Tetragonal IrPt2Cu2Al10 from first principles

This crystal was derived from IrRh2Cu2Al10 (P4mm; itself made from Al2Cu by substitution) by replacing Rh by Pt.

Method
PBEsol: plane-wave DFT (VASP), gave the structure
PET-OMat-S: machine-learned potential, relaxed for itself

Computing times, on virtual CPUs of a shared server
Method | k-points | One run
PBEsol (VASP) | 7×7×2 | 2.2 min on 4 CPUs
rSCAN (VASP) | 7×7×2 | 14 min on 4 CPUs
PET-OMat-S | n/a | under 1 s on 1 CPU
One run is the wall time to compute the 15-atom cell from scratch, at fixed geometry with those k-points, plus any analysis of its bands, orbitals and charges, which differs between methods.

A machine-learned potential finds that this structure, once disturbed, distorts and gains at least 10 meV per atom. The density of states is a broadened average over interpolated bands, and can be 20% or more from the value at the Fermi level itself.

Structure
The crystal is tetragonal (P4mm). Its primitive cell in extended XYZ format, in Å:
15
Lattice="2.977 0 2.977 2.977 0 -2.977 0 14.1627 0" pbc="T T T"
Al 1.489 1.362 1.489
Al 1.489 1.362 -1.489
Al 1.489 4.279 1.489
Al 1.489 4.279 -1.489
Al 1.489 7.067 1.489
Al 1.489 7.067 -1.489
Al 1.489 9.963 1.489
Al 1.489 9.963 -1.489
Al 1.489 12.729 1.489
Al 1.489 12.729 -1.489
Cu 0 5.668 0
Cu 0 11.354 0
Pt 0 2.854 0
Pt 0 8.532 0
Ir 0 14.093 0

Properties
Property | PBEsol | PET-OMat-S
Formation energy (eV/atom) | −0.392 | −0.406
Volume per atom (Å³) | 16.74 | 17.16
Bulk modulus (GPa) | n/a | 113
Density of states within 0.4 eV of E_F (states/eV per atom) | 0.37 | n/a

It has no band gap in PBEsol.

Stability
At 0 K, PET-OMat-S finds it unstable, with imaginary vibration in a supercell of 60 atoms (down to 203i cm⁻¹).